Relaxed structures: MgLaPt

Films of MgLaPt with (100) faces were cut to different thicknesses. Each has the bulk's composition, and bare surfaces. Indices refer to the conventional cell of the ordered crystal (P4/nmm). The in-plane lattice was held at the bulk's, and all atoms relaxed.

The (100) surface of MgLaPt (P4/nmm), 4.2 Å film, relaxed in r2SCAN (VASP):
6
Lattice="4.2511 0 0 0 7.8213 0 0 0 15.1085" pbc="T T F"
La 0 4.532 6.118
Mg 2.126 0.666 6.61
Pt 2.126 5.832 7.465
Pt 0 1.989 7.643
Mg 0 7.155 8.498
La 2.126 3.289 8.99

The (100) surface of MgLaPt (P4/nmm), 4.2 Å film, relaxed in PBEsol (VASP):
6
Lattice="4.2116 0 0 0 7.743 0 0 0 15.1085" pbc="T T F"
La 0 4.437 6.114
Mg 2.106 0.676 6.612
Pt 2.106 5.753 7.429
Pt 0 1.99 7.679
Mg 0 7.067 8.496
La 2.106 3.306 8.995

The (100) surface of MgLaPt (P4/nmm), 6.3 Å film, relaxed in r2SCAN (VASP):
9
Lattice="4.2511 0 0 0 7.8213 0 0 0 17.217" pbc="T T F"
Mg 2.126 0.271 6.207
La 0 5.006 6.611
Pt 0 1.92 6.694
La 2.126 2.614 8.608
Pt 2.126 5.782 8.608
Mg 0 7.745 8.608
Pt 0 1.92 10.523
La 0 5.006 10.606
Mg 2.126 0.271 11.01

The (100) surface of MgLaPt (P4/nmm), 6.3 Å film, relaxed in PBEsol (VASP):
9
Lattice="4.2116 0 0 0 7.743 0 0 0 17.217" pbc="T T F"
Mg 2.106 0.263 6.208
La 0 4.933 6.637
Pt 0 1.943 6.712
La 2.106 2.59 8.608
Pt 2.106 5.7 8.608
Mg 0 7.662 8.608
Pt 0 1.943 10.505
La 0 4.933 10.58
Mg 2.106 0.263 11.009

The (100) surface of MgLaPt (P4/nmm), 8.4 Å film, relaxed in r2SCAN (VASP):
12
Lattice="4.2511 0 0 0 7.8213 0 0 0 19.3255" pbc="T T F"
Mg 2.126 0.397 6.309
La 0 4.998 6.433
Pt 0 2.064 6.848
Pt 2.126 5.964 8.222
Mg 0 7.814 8.546
La 2.126 2.751 8.713
La 0 5.07 10.612
Mg 2.126 0.008 10.78
Pt 0 1.857 11.103
Pt 2.126 5.757 12.478
La 2.126 2.824 12.893
Mg 0 7.424 13.017

The (100) surface of MgLaPt (P4/nmm), 8.4 Å film, relaxed in PBEsol (VASP):
12
Lattice="4.2116 0 0 0 7.743 0 0 0 19.3255" pbc="T T F"
Mg 2.106 0.42 6.322
La 0 4.977 6.475
Pt 0 2.105 6.879
Pt 2.106 5.91 8.259
Mg 0 0.018 8.567
La 2.106 2.764 8.731
La 0 4.98 10.594
Mg 2.106 7.725 10.758
Pt 0 1.834 11.066
Pt 2.106 5.638 12.446
La 2.106 2.766 12.85
Mg 0 7.323 13.004

The (100) surface of MgLaPt (P4/nmm), 10.5 Å film, relaxed in r2SCAN (VASP):
15
Lattice="4.2511 0 0 0 7.8213 0 0 0 21.434" pbc="T T F"
Mg 2.126 0.321 6.238
La 0 4.962 6.514
Pt 0 1.976 6.781
Pt 2.126 5.878 8.4
Mg 0 7.74 8.512
La 2.126 2.664 8.675
Pt 0 1.855 10.717
La 0 5.159 10.717
Mg 2.126 7.724 10.717
La 2.126 2.664 12.759
Mg 0 7.74 12.922
Pt 2.126 5.878 13.034
Pt 0 1.976 14.653
La 0 4.962 14.92
Mg 2.126 0.321 15.196

The (100) surface of MgLaPt (P4/nmm), 10.5 Å film, relaxed in PBEsol (VASP):
15
Lattice="4.2116 0 0 0 7.743 0 0 0 21.434" pbc="T T F"
Mg 2.106 0.332 6.232
La 0 4.911 6.567
Pt 0 1.998 6.809
Pt 2.106 5.78 8.45
Mg 0 7.66 8.527
La 2.106 2.637 8.695
Pt 0 1.854 10.717
La 0 5.073 10.717
Mg 2.106 7.638 10.717
La 2.106 2.637 12.739
Mg 0 7.66 12.907
Pt 2.106 5.78 12.984
Pt 0 1.998 14.625
La 0 4.911 14.867
Mg 2.106 0.332 15.202
